Relaxed structures: InGa2PAs2

A uniaxial stress strained InGa2PAs2 along [11-20]. Positive strain is tensile. Indices refer to the conventional cell of the ordered crystal (P3m1). The atoms and the rest of the lattice relaxed, so that the only stress is the imposed one.

InGa2PAs2 (P3m1), +1% uniaxial strain along [11-20], relaxed in PBE:
{"group": "Cm", "cell": {"a": 7.09, "b": 4.149, "c": 10.11, "beta": 90.22}, "sites": [["As", "2a", 0.167, 0.5, 0.5804], ["As", "2a", 0.3341, 0, 0.9048], ["Ga", "2a", 0.1666, 0.5, 0.3339], ["Ga", "2a", 0.3328, 0, 0.66], ["In", "2a", 0.4991, 0.5, 0.0079], ["P", "2a", 0.0004, 0, 0.2629]]}

InGa2PAs2 (P3m1), +2% uniaxial strain along [11-20], relaxed in PBE:
{"group": "Cm", "cell": {"a": 7.069, "b": 4.19, "c": 10.093, "beta": 90.45}, "sites": [["As", "2a", 0.1674, 0.5, 0.5807], ["As", "2a", 0.3346, 0, 0.9052], ["Ga", "2a", 0.1665, 0.5, 0.3338], ["Ga", "2a", 0.3324, 0, 0.6598], ["In", "2a", 0.4983, 0.5, 0.0075], ["P", "2a", 0.0007, 0, 0.263]]}

InGa2PAs2 (P3m1), +3% uniaxial strain along [11-20], relaxed in PBE:
{"group": "Cm", "cell": {"a": 7.048, "b": 4.231, "c": 10.076, "beta": 90.68}, "sites": [["As", "2a", 0.1677, 0.5, 0.5809], ["As", "2a", 0.3351, 0, 0.9055], ["Ga", "2a", 0.1665, 0.5, 0.3336], ["Ga", "2a", 0.332, 0, 0.6597], ["In", "2a", 0.4976, 0.5, 0.0072], ["P", "2a", 0.001, 0, 0.2631]]}

InGa2PAs2 (P3m1), +3% uniaxial strain along [11-20], other dimensions held, relaxed in PBE:
{"group": "Cm", "cell": {"a": 7.115, "b": 4.231, "c": 10.125, "beta": 90.0}, "sites": [["As", "2a", 0.1675, 0.5, 0.5809], ["As", "2a", 0.335, 0, 0.9057], ["Ga", "2a", 0.1668, 0.5, 0.3337], ["Ga", "2a", 0.332, 0, 0.6599], ["In", "2a", 0.4976, 0.5, 0.007], ["P", "2a", 0.0012, 0, 0.2628]]}
